Relaxed structures: SrAu2Ga2

In SrAu2Ga2, one Ga atom in 12 (5-fold site) was replaced by Al, Ge or Hg. All runs used one cell of 30 atoms, in which the atoms and the lattice relaxed.

SrAu2Ga2 (Cmme), relaxed in r2SCAN:
{"group": "Cmme", "cell": {"a": 6.321, "b": 6.364, "c": 10.622}, "sites": [["Au", "4a", 0.25, 0, 0], ["Au", "4g", 0, 0.25, 0.3697], ["Ga", "4b", 0.25, 0, 0.5], ["Ga", "4g", 0, 0.25, 0.1267], ["Sr", "4g", 0, 0.25, 0.7496]]}

SrAu2Ga2 (Cmme), relaxed in PBEsol:
{"group": "Cmme", "cell": {"a": 6.257, "b": 6.303, "c": 10.592}, "sites": [["Au", "4a", 0.25, 0, 0], ["Au", "4g", 0, 0.25, 0.3689], ["Ga", "4b", 0.25, 0, 0.5], ["Ga", "4g", 0, 0.25, 0.1278], ["Sr", "4g", 0, 0.25, 0.7495]]}

SrAu2Ga2 (Cmme), relaxed in r2SCAN+D3(BJ)-ATM:
{"group": "Cmme", "cell": {"a": 6.285, "b": 6.33, "c": 10.605}, "sites": [["Au", "4a", 0.25, 0, 0], ["Au", "4g", 0, 0.25, 0.3693], ["Ga", "4b", 0.25, 0, 0.5], ["Ga", "4g", 0, 0.25, 0.1273], ["Sr", "4g", 0, 0.25, 0.7495]]}

SrAu2Ga2 (Cmme), relaxed in HSE06:
{"group": "Cmme", "cell": {"a": 6.336, "b": 6.379, "c": 10.713}, "sites": [["Au", "4a", 0.25, 0, 0], ["Au", "4g", 0, 0.25, 0.3686], ["Ga", "4b", 0.25, 0, 0.5], ["Ga", "4g", 0, 0.25, 0.1261], ["Sr", "4g", 0, 0.25, 0.7496]]}

Al substituting for Ga (5-fold site) in SrAu2Ga2 (Cmme), 1 in 12, relaxed in r2SCAN:
{"group": "Cmm2", "cell": {"a": 6.304, "b": 19.136, "c": 10.604}, "sites": [["Al", "2a", 0, 0, 0.895], ["Au", "2a", 0, 0, 0.6548], ["Au", "2b", 0, 0.5, 0.3536], ["Au", "4c", 0.25, 0.25, 0.9998], ["Au", "4e", 0, 0.1625, 0.3775], ["Au", "4e", 0, 0.3378, 0.6204], ["Au", "8f", 0.2482, 0.091, 0.9985], ["Ga", "2b", 0, 0.5, 0.1092], ["Ga", "4c", 0.25, 0.25, 0.4993], ["Ga", "4e", 0, 0.1714, 0.1348], ["Ga", "4e", 0, 0.3292, 0.8643], ["Ga", "8f", 0.2467, 0.0752, 0.5008], ["Sr", "2a", 0, 0, 0.2403], ["Sr", "2b", 0, 0.5, 0.7584], ["Sr", "4e", 0, 0.1668, 0.7435], ["Sr", "4e", 0, 0.3342, 0.2563]]}

Al substituting for Ga (5-fold site) in SrAu2Ga2 (Cmme), 1 in 12, relaxed in PBEsol:
{"group": "Cmm2", "cell": {"a": 6.237, "b": 18.988, "c": 10.565}, "sites": [["Al", "2a", 0, 0, 0.8945], ["Au", "2a", 0, 0, 0.6544], ["Au", "2b", 0, 0.5, 0.3528], ["Au", "4c", 0.25, 0.25, 0.9997], ["Au", "4e", 0, 0.1625, 0.3769], ["Au", "4e", 0, 0.3376, 0.6213], ["Au", "8f", 0.2484, 0.0916, 0.9988], ["Ga", "2b", 0, 0.5, 0.1094], ["Ga", "4c", 0.25, 0.25, 0.4993], ["Ga", "4e", 0, 0.1716, 0.1362], ["Ga", "4e", 0, 0.329, 0.8628], ["Ga", "8f", 0.2473, 0.0754, 0.5008], ["Sr", "2a", 0, 0, 0.2404], ["Sr", "2b", 0, 0.5, 0.7588], ["Sr", "4e", 0, 0.1666, 0.7432], ["Sr", "4e", 0, 0.3343, 0.2564]]}

Al substituting for Ga (5-fold site) in SrAu2Ga2 (Cmme), 1 in 12, relaxed in r2SCAN+D3(BJ)-ATM:
{"group": "Cmm2", "cell": {"a": 6.264, "b": 19.053, "c": 10.584}, "sites": [["Al", "2a", 0, 0, 0.8958], ["Au", "2a", 0, 0, 0.6562], ["Au", "2b", 0, 0.5, 0.3516], ["Au", "4c", 0.25, 0.25, 0.9997], ["Au", "4e", 0, 0.1621, 0.3779], ["Au", "4e", 0, 0.3381, 0.6201], ["Au", "8f", 0.2479, 0.0916, 0.9986], ["Ga", "2b", 0, 0.5, 0.108], ["Ga", "4c", 0.25, 0.25, 0.4992], ["Ga", "4e", 0, 0.1718, 0.1361], ["Ga", "4e", 0, 0.329, 0.863], ["Ga", "8f", 0.247, 0.0747, 0.5009], ["Sr", "2a", 0, 0, 0.2401], ["Sr", "2b", 0, 0.5, 0.7592], ["Sr", "4e", 0, 0.1668, 0.7428], ["Sr", "4e", 0, 0.3342, 0.2567]]}

Al substituting for Ga (5-fold site) in SrAu2Ga2 (Cmme), 1 in 12, relaxed in HSE06:
{"group": "Cmm2", "cell": {"a": 6.313, "b": 19.225, "c": 10.664}, "sites": [["Al", "2a", 0, 0, 0.8993], ["Au", "2a", 0, 0, 0.6593], ["Au", "2b", 0, 0.5, 0.3474], ["Au", "4c", 0.25, 0.25, 0.9998], ["Au", "4e", 0, 0.1613, 0.3793], ["Au", "4e", 0, 0.3389, 0.6194], ["Au", "8f", 0.2468, 0.093, 0.9985], ["Ga", "2b", 0, 0.5, 0.1033], ["Ga", "4c", 0.25, 0.25, 0.4995], ["Ga", "4e", 0, 0.1727, 0.1369], ["Ga", "4e", 0, 0.3283, 0.8629], ["Ga", "8f", 0.2477, 0.0733, 0.5007], ["Sr", "2a", 0, 0, 0.2387], ["Sr", "2b", 0, 0.5, 0.7609], ["Sr", "4e", 0, 0.1664, 0.7422], ["Sr", "4e", 0, 0.3344, 0.2572]]}

Ge substituting for Ga (5-fold site) in SrAu2Ga2 (Cmme), 1 in 12, relaxed in r2SCAN:
{"group": "Cmm2", "cell": {"a": 6.338, "b": 19.19, "c": 10.534}, "sites": [["Au", "2a", 0, 0, 0.6138], ["Au", "2b", 0, 0.5, 0.379], ["Au", "4c", 0.25, 0.25, 0.0005], ["Au", "4e", 0, 0.1695, 0.3663], ["Au", "4e", 0, 0.3307, 0.6367], ["Au", "8f", 0.2487, 0.0787, 0.9998], ["Ga", "2b", 0, 0.5, 0.1348], ["Ga", "4c", 0.25, 0.25, 0.501], ["Ga", "4e", 0, 0.1636, 0.1224], ["Ga", "4e", 0, 0.3363, 0.8805], ["Ga", "8f", 0.247, 0.4115, 0.4996], ["Ge", "2a", 0, 0, 0.8596], ["Sr", "2a", 0, 0, 0.2578], ["Sr", "2b", 0, 0.5, 0.7443], ["Sr", "4e", 0, 0.1664, 0.7535], ["Sr", "4e", 0, 0.3337, 0.2455]]}

Ge substituting for Ga (5-fold site) in SrAu2Ga2 (Cmme), 1 in 12, relaxed in PBEsol:
{"group": "Cmm2", "cell": {"a": 6.285, "b": 18.998, "c": 10.493}, "sites": [["Au", "2a", 0, 0, 0.6167], ["Au", "2b", 0, 0.5, 0.3785], ["Au", "4c", 0.25, 0.25, 0.0006], ["Au", "4e", 0, 0.1693, 0.3655], ["Au", "4e", 0, 0.3308, 0.6366], ["Au", "8f", 0.2495, 0.0788, 0.9996], ["Ga", "2b", 0, 0.5, 0.136], ["Ga", "4c", 0.25, 0.25, 0.5006], ["Ga", "4e", 0, 0.1636, 0.123], ["Ga", "4e", 0, 0.3359, 0.879], ["Ga", "8f", 0.2479, 0.4119, 0.4998], ["Ge", "2a", 0, 0, 0.8603], ["Sr", "2a", 0, 0, 0.2574], ["Sr", "2b", 0, 0.5, 0.7442], ["Sr", "4e", 0, 0.1666, 0.7533], ["Sr", "4e", 0, 0.3336, 0.2459]]}

Ge substituting for Ga (5-fold site) in SrAu2Ga2 (Cmme), 1 in 12, relaxed in r2SCAN+D3(BJ)-ATM:
{"group": "Cmm2", "cell": {"a": 6.31, "b": 19.098, "c": 10.503}, "sites": [["Au", "2a", 0, 0, 0.6141], ["Au", "2b", 0, 0.5, 0.3795], ["Au", "4c", 0.25, 0.25, 0.0007], ["Au", "4e", 0, 0.1696, 0.3656], ["Au", "4e", 0, 0.3306, 0.6371], ["Au", "8f", 0.2496, 0.0786, 0.9997], ["Ga", "2b", 0, 0.5, 0.1361], ["Ga", "4c", 0.25, 0.25, 0.5009], ["Ga", "4e", 0, 0.1633, 0.1224], ["Ga", "4e", 0, 0.3362, 0.8801], ["Ga", "8f", 0.2473, 0.4113, 0.4997], ["Ge", "2a", 0, 0, 0.8592], ["Sr", "2a", 0, 0, 0.2581], ["Sr", "2b", 0, 0.5, 0.7435], ["Sr", "4e", 0, 0.1664, 0.7534], ["Sr", "4e", 0, 0.3337, 0.2457]]}

Ge substituting for Ga (5-fold site) in SrAu2Ga2 (Cmme), 1 in 12, relaxed in HSE06:
{"group": "Cmm2", "cell": {"a": 6.344, "b": 19.3, "c": 10.597}, "sites": [["Au", "2a", 0, 0, 0.612], ["Au", "2b", 0, 0.5, 0.3817], ["Au", "4c", 0.25, 0.25, 0.0005], ["Au", "4e", 0, 0.1703, 0.3635], ["Au", "4e", 0, 0.3299, 0.6393], ["Au", "8f", 0.248, 0.0773, 0.9994], ["Ga", "2b", 0, 0.5, 0.1369], ["Ga", "4c", 0.25, 0.25, 0.5009], ["Ga", "4e", 0, 0.1627, 0.1202], ["Ga", "4e", 0, 0.3372, 0.8829], ["Ga", "8f", 0.2473, 0.4099, 0.4997], ["Ge", "2a", 0, 0, 0.8576], ["Sr", "2a", 0, 0, 0.2597], ["Sr", "2b", 0, 0.5, 0.7428], ["Sr", "4e", 0, 0.1663, 0.7549], ["Sr", "4e", 0, 0.3339, 0.2442]]}

Hg substituting for Ga (5-fold site) in SrAu2Ga2 (Cmme), 1 in 12, relaxed in r2SCAN:
{"group": "Cmm2", "cell": {"a": 6.375, "b": 19.261, "c": 10.621}, "sites": [["Au", "2a", 0, 0, 0.6228], ["Au", "2b", 0, 0.5, 0.3554], ["Au", "4c", 0.25, 0.25, 0.9972], ["Au", "4e", 0, 0.1645, 0.377], ["Au", "4e", 0, 0.336, 0.6231], ["Au", "8f", 0.2304, 0.4034, 0.0106], ["Ga", "2b", 0, 0.5, 0.1129], ["Ga", "4c", 0.25, 0.25, 0.5017], ["Ga", "4e", 0, 0.1707, 0.1328], ["Ga", "4e", 0, 0.326, 0.862], ["Ga", "8f", 0.2439, 0.4207, 0.4964], ["Hg", "2a", 0, 0, 0.888], ["Sr", "2a", 0, 0, 0.2386], ["Sr", "2b", 0, 0.5, 0.7593], ["Sr", "4e", 0, 0.1634, 0.746], ["Sr", "4e", 0, 0.3319, 0.2576]]}

Hg substituting for Ga (5-fold site) in SrAu2Ga2 (Cmme), 1 in 12, relaxed in PBEsol:
{"group": "Cmm2", "cell": {"a": 6.295, "b": 19.129, "c": 10.578}, "sites": [["Au", "2a", 0, 0, 0.6279], ["Au", "2b", 0, 0.5, 0.3528], ["Au", "4c", 0.25, 0.25, 0.9981], ["Au", "4e", 0, 0.164, 0.377], ["Au", "4e", 0, 0.3367, 0.6226], ["Au", "8f", 0.232, 0.4028, 0.0096], ["Ga", "2b", 0, 0.5, 0.1109], ["Ga", "4c", 0.25, 0.25, 0.5016], ["Ga", "4e", 0, 0.1715, 0.1352], ["Ga", "4e", 0, 0.3254, 0.8603], ["Ga", "8f", 0.2452, 0.4218, 0.4963], ["Hg", "2a", 0, 0, 0.8902], ["Sr", "2a", 0, 0, 0.2367], ["Sr", "2b", 0, 0.5, 0.7608], ["Sr", "4e", 0, 0.1631, 0.7458], ["Sr", "4e", 0, 0.3323, 0.2581]]}

Hg substituting for Ga (5-fold site) in SrAu2Ga2 (Cmme), 1 in 12, relaxed in r2SCAN+D3(BJ)-ATM:
{"group": "Cmm2", "cell": {"a": 6.332, "b": 19.182, "c": 10.601}, "sites": [["Au", "2a", 0, 0, 0.6244], ["Au", "2b", 0, 0.5, 0.3538], ["Au", "4c", 0.25, 0.25, 0.9975], ["Au", "4e", 0, 0.1643, 0.3771], ["Au", "4e", 0, 0.3364, 0.6233], ["Au", "8f", 0.2314, 0.4033, 0.0103], ["Ga", "2b", 0, 0.5, 0.1121], ["Ga", "4c", 0.25, 0.25, 0.5019], ["Ga", "4e", 0, 0.1711, 0.134], ["Ga", "4e", 0, 0.3259, 0.8615], ["Ga", "8f", 0.244, 0.4212, 0.4963], ["Hg", "2a", 0, 0, 0.888], ["Sr", "2a", 0, 0, 0.2382], ["Sr", "2b", 0, 0.5, 0.7598], ["Sr", "4e", 0, 0.1635, 0.7457], ["Sr", "4e", 0, 0.332, 0.2578]]}

Hg substituting for Ga (5-fold site) in SrAu2Ga2 (Cmme), 1 in 12, relaxed in HSE06:
{"group": "Cmm2", "cell": {"a": 6.386, "b": 19.348, "c": 10.695}, "sites": [["Au", "2a", 0, 0, 0.6299], ["Au", "2b", 0, 0.5, 0.3502], ["Au", "4c", 0.25, 0.25, 0.9974], ["Au", "4e", 0, 0.1635, 0.378], ["Au", "4e", 0, 0.3372, 0.6221], ["Au", "8f", 0.2306, 0.4018, 0.0101], ["Ga", "2b", 0, 0.5, 0.1078], ["Ga", "4c", 0.25, 0.25, 0.5017], ["Ga", "4e", 0, 0.1717, 0.1342], ["Ga", "4e", 0, 0.3248, 0.8605], ["Ga", "8f", 0.2447, 0.4229, 0.4964], ["Hg", "2a", 0, 0, 0.893], ["Sr", "2a", 0, 0, 0.2365], ["Sr", "2b", 0, 0.5, 0.761], ["Sr", "4e", 0, 0.163, 0.7452], ["Sr", "4e", 0, 0.3323, 0.2587]]}
